Relaxed structures: Sr2CuO3

In Sr2CuO3, one Sr atom in 10 was replaced by Rh, Re or Ir. All runs used one cell of 30 atoms, in which the atoms and the lattice relaxed.

Rh substituting for Sr in Sr2CuO3 (Immm), 1 in 10, spin-polarized, relaxed in r2SCAN (doubtful: the cells may differ in a second way, such as a distortion that only some of them made, so their differences needn't come from the stated change):
30
Lattice="6.9466 -3.9331 -0.0128 5.2049 1.9372 -6.3303 5.2113 1.989 6.3521" pbc="T T T"
Sr 6.898 -0.083 -4.48
Sr 10.41 -0.046 -4.487
O 5.193 1.938 -4.443
O 13.776 -0.166 -1.96
O 10.346 -0.036 -2.002
Sr 8.567 -2.008 -1.919
Sr 12.117 -1.981 -1.876
O 3.6 -0.096 -1.936
O 6.816 -0.069 -1.933
Sr 8.716 2.012 -1.873
Rh 5.21 -1.211 -1.25
O 6.778 -1.989 -0.141
Cu 10.373 -0.028 -0.086
O 10.319 -1.982 -0.049
Cu 13.94 -0.043 -0.043
O 10.46 1.935 -0.019
O 6.99 1.961 0.043
Cu 3.413 0.03 0.057
Cu 6.962 0.033 0.054
O 10.428 -0.029 1.782
Sr 8.704 -1.944 1.909
Sr 12.13 -1.922 1.892
O 13.886 0.011 1.93
Sr 8.743 1.9 1.885
O 3.416 -0.015 1.988
O 6.993 -0.034 1.969
Sr 7.054 -0.062 4.446
O 5.405 1.851 4.369
O 8.869 -0.015 6.218
Cu 5.224 1.955 6.276

Rh substituting for Sr in Sr2CuO3 (Immm), 1 in 10, spin-polarized, relaxed in PBEsol (doubtful: the cells may differ in a second way, such as a distortion that only some of them made, so their differences needn't come from the stated change):
30
Lattice="6.9001 -3.9217 -0.0143 5.1681 1.9255 -6.2458 5.1761 1.9854 6.2712" pbc="T T T"
Sr 6.855 -0.084 -4.424
Sr 10.342 -0.039 -4.435
O 5.159 1.929 -4.383
O 10.278 -0.036 -1.985
Sr 8.493 -1.995 -1.894
O 13.685 -0.173 -1.924
O 3.568 -0.088 -1.886
O 6.772 -0.065 -1.909
Sr 5.136 1.934 -1.831
Sr 8.653 1.99 -1.843
Rh 5.167 -1.225 -1.239
O 6.707 -2.007 -0.153
Cu 10.3 -0.027 -0.086
O 10.238 -1.949 -0.046
Cu 3.394 0.036 0.049
Cu 13.844 -0.042 -0.04
O 10.386 1.921 -0.014
Cu 6.928 0.033 0.054
O 6.946 1.97 0.053
O 10.365 -0.03 1.769
Sr 8.645 -1.937 1.881
Sr 12.049 -1.924 1.859
O 13.795 0.014 1.898
Sr 8.686 1.884 1.869
O 3.391 -0.014 1.958
O 6.958 -0.036 1.954
O 5.368 1.839 4.308
Sr 7.015 -0.059 4.393
O 8.806 -0.035 6.141
Cu 5.19 1.951 6.194

Re substituting for Sr in Sr2CuO3 (Immm), 1 in 10, relaxed in r2SCAN:
30
Lattice="6.9237 -3.589 -0.2696 5.4687 1.7955 -7.3487 4.9317 1.8159 6.956" pbc="T T T"
Cu 12.057 -1.597 -7.288
Sr 7.099 0.039 -5.362
O 12.319 -1.699 -5.199
Sr 10.433 0.004 -5.223
O 6.778 -0.36 -2.869
O 10.636 0.03 -2.771
O 4.137 -0.486 -2.593
Sr 8.786 -1.692 -2.44
Sr 5.284 1.679 -2.319
Sr 8.844 1.929 -2.347
O 6.102 -1.768 -0.83
Cu 10.484 0.06 -0.564
Cu 13.798 -0.021 -0.486
O 6.992 1.75 -0.506
O 10.336 -1.798 -0.376
O 10.39 1.918 -0.393
O 13.562 1.78 -0.312
Cu 6.572 -0.113 0.048
Cu 3.426 -0.035 -0.029
Sr 12.039 -1.772 1.636
Sr 8.576 1.784 1.663
Sr 8.648 -1.794 1.807
O 6.841 -0.022 2.08
O 13.858 -0.155 2.165
O 10.361 0.02 2.375
O 3.314 0.045 2.584
O 11.737 -1.377 4.118
Re 10.433 0.032 4.269
O 9.068 -1.257 4.37
Sr 6.866 0.019 4.817

Re substituting for Sr in Sr2CuO3 (Immm), 1 in 10, relaxed in PBEsol:
30
Lattice="6.8742 -3.5632 -0.2687 5.4321 1.7856 -7.3007 4.8952 1.8023 6.907" pbc="T T T"
Cu 11.96 -1.579 -7.222
Sr 7.049 0.042 -5.332
O 12.227 -1.688 -5.164
Sr 10.357 0.006 -5.18
O 6.735 -0.349 -2.859
O 10.56 0.029 -2.753
O 4.09 -0.469 -2.577
Sr 8.718 -1.679 -2.42
Sr 5.252 1.662 -2.308
Sr 8.786 1.93 -2.33
O 6.057 -1.755 -0.819
Cu 10.452 0.064 -0.59
Cu 13.708 -0.027 -0.474
O 6.952 1.726 -0.515
O 10.255 -1.779 -0.364
O 10.333 1.916 -0.402
O 13.473 1.767 -0.308
Cu 3.451 -0.036 -0.033
Cu 6.495 -0.108 0.064
Sr 11.944 -1.754 1.628
Sr 8.508 1.767 1.648
Sr 8.582 -1.784 1.785
O 13.757 -0.153 2.148
O 6.786 -0.02 2.075
O 10.275 0.023 2.333
O 3.285 0.044 2.571
O 11.658 -1.374 4.081
Re 10.353 0.033 4.229
O 8.984 -1.258 4.329
Sr 6.825 0.016 4.781

Re substituting for Sr in Sr2CuO3 (Immm), 1 in 10, relaxed in HSE06:
30
Lattice="6.9402 -3.5979 -0.3053 5.5181 1.8034 -7.4317 4.9085 1.8202 6.9832" pbc="T T T"
Cu 12.115 -1.575 -7.383
Sr 7.132 0.06 -5.443
O 12.378 -1.687 -5.29
Sr 10.478 0.009 -5.29
O 6.805 -0.377 -2.943
O 10.713 0.027 -2.856
O 4.196 -0.51 -2.666
Sr 8.841 -1.669 -2.533
Sr 5.306 1.669 -2.362
Sr 8.906 1.961 -2.392
O 6.075 -1.765 -0.928
Cu 13.804 -0.023 -0.551
Cu 10.476 0.053 -0.59
O 7.017 1.769 -0.592
O 10.343 -1.812 -0.427
O 13.552 1.783 -0.38
O 10.375 1.912 -0.412
Cu 6.604 -0.113 0.031
Cu 3.372 -0.036 -0.029
Sr 8.58 1.8 1.613
Sr 8.658 -1.809 1.809
Sr 5.12 1.809 1.912
O 13.891 -0.168 2.124
O 6.853 -0.02 2.056
O 10.389 0.016 2.355
O 3.309 0.043 2.621
O 11.753 -1.351 4.086
Re 10.456 0.037 4.227
O 9.112 -1.238 4.322
Sr 6.892 -0.017 4.819

Ir substituting for Sr in Sr2CuO3 (Immm), 1 in 10, relaxed in r2SCAN (doubtful: the cells may differ in a second way, such as a distortion that only some of them made, so their differences needn't come from the stated change):
30
Lattice="7.0416 -4.1032 0 5.1466 1.8101 -6.351 5.1466 1.8101 6.351" pbc="T T T"
Sr 10.401 -0.29 -4.512
O 12.219 -2.238 -4.406
Sr 6.882 -0.222 -4.431
O 10.401 -0.29 -2.135
O 3.25 0.167 -1.965
Sr 12.103 -2.284 -1.857
Sr 8.57 -2.207 -1.894
O 6.581 -0.369 -1.936
O 14.221 -0.211 -1.936
Sr 8.699 1.704 -1.857
O 6.596 -2.276 -0.242
O 3.913 -1.924 -0.242
Cu 10.401 -0.29 -0.134
Cu 13.98 -0.353 -0.024
Cu 6.822 -0.227 -0.024
Cu 3.453 -0.018 -0.025
O 6.88 1.762 -0.047
Cu 10.307 3.542 -0.025
O 10.414 -2.135 0.107
O 10.388 1.556 0.107
Sr 8.773 -2.167 1.92
O 7.022 -0.271 1.892
O 13.779 -0.309 1.892
O 3.436 -0.152 1.945
Sr 8.607 1.712 1.911
Sr 5.153 1.811 1.911
O 10.401 -0.29 2.629
O 5.364 1.546 4.386
Ir 10.401 -0.29 4.54
Sr 7.085 -0.183 4.457

Ir substituting for Sr in Sr2CuO3 (Immm), 1 in 10, relaxed in PBEsol (doubtful: the cells may differ in a second way, such as a distortion that only some of them made, so their differences needn't come from the stated change):
30
Lattice="6.9933 -4.0744 0 5.117 1.8071 -6.3041 5.117 1.8071 6.3041" pbc="T T T"
Sr 10.336 -0.276 -4.477
O 12.144 -2.208 -4.363
Sr 6.84 -0.212 -4.399
O 10.336 -0.276 -2.126
O 3.234 0.161 -1.958
Sr 8.516 -2.188 -1.881
O 6.535 -0.373 -1.928
O 14.137 -0.179 -1.928
Sr 12.021 -2.264 -1.842
Sr 8.651 1.712 -1.842
O 6.537 -2.254 -0.25
O 3.902 -1.913 -0.25
Cu 10.336 -0.276 -0.139
Cu 13.884 -0.335 -0.02
Cu 6.789 -0.217 -0.02
Cu 3.423 -0.015 -0.019
O 6.84 1.761 -0.049
Cu 10.257 3.537 -0.019
O 10.348 -2.112 0.112
O 10.325 1.559 0.112
Sr 8.715 -2.147 1.905
O 6.98 -0.261 1.89
O 13.692 -0.291 1.89
O 3.411 -0.151 1.941
Sr 8.554 1.716 1.89
Sr 5.125 1.806 1.89
O 10.336 -0.276 2.609
O 5.328 1.554 4.346
Sr 7.039 -0.171 4.423
Ir 10.336 -0.276 4.506

Ir substituting for Sr in Sr2CuO3 (Immm), 1 in 10, relaxed in HSE06 (doubtful: the cells may differ in a second way, such as a distortion that only some of them made, so their differences needn't come from the stated change):
30
Lattice="7.0306 -4.106 0 5.1329 1.8016 -6.3862 5.1329 1.8016 6.3862" pbc="T T T"
Sr 10.378 -0.302 -4.545
O 12.192 -2.237 -4.45
Sr 6.852 -0.24 -4.443
O 10.378 -0.302 -2.203
O 3.24 0.17 -1.965
Sr 12.067 -2.276 -1.87
Sr 8.561 -2.205 -1.914
O 6.565 -0.386 -1.935
O 14.19 -0.217 -1.935
Sr 8.689 1.672 -1.87
O 6.592 -2.293 -0.241
O 3.898 -1.914 -0.241
Cu 10.378 -0.302 -0.141
O 6.863 1.751 -0.056
Cu 13.954 -0.36 -0.029
Cu 6.802 -0.243 -0.029
Cu 3.459 -0.022 -0.035
Cu 10.266 3.525 -0.035
O 10.398 -2.161 0.134
O 10.357 1.557 0.134
Sr 8.771 -2.165 1.944
O 7.018 -0.281 1.886
O 13.738 -0.322 1.886
O 3.43 -0.168 1.936
Sr 8.584 1.698 1.915
Sr 5.141 1.805 1.915
O 10.378 -0.302 2.706
O 5.352 1.531 4.421
Sr 7.061 -0.2 4.472
Ir 10.378 -0.302 4.587
